Relaxed structures: SrLaInO4

In SrLaInO4, every Sr atom was replaced by Ca, Ba or Pb. Each began in the structure of SrLaInO4, and the atoms and the lattice relaxed within its symmetry.

SrLaInO4 (I4mm), unstable to distortion according to a learned potential, relaxed in PBE (GPAW):
{"group": "I4mm", "cell": {"a": 4.161, "c": 12.678}, "sites": [["In", "2a", 0, 0, 0.9956], ["La", "2a", 0, 0, 0.6414], ["O", "2a", 0, 0, 0.1725], ["O", "2a", 0, 0, 0.819], ["O", "4b", 0, 0.5, 0.0077], ["Sr", "2a", 0, 0, 0.3561]]}

BaLaInO4 (I4mm), unstable to distortion according to a learned potential, relaxed in PBE (GPAW):
{"group": "I4mm", "cell": {"a": 4.198, "c": 13.021}, "sites": [["Ba", "2a", 0, 0, 0.3538], ["In", "2a", 0, 0, 0.9964], ["La", "2a", 0, 0, 0.6393], ["O", "2a", 0, 0, 0.1666], ["O", "2a", 0, 0, 0.8178], ["O", "4b", 0, 0.5, 0.0131]]}
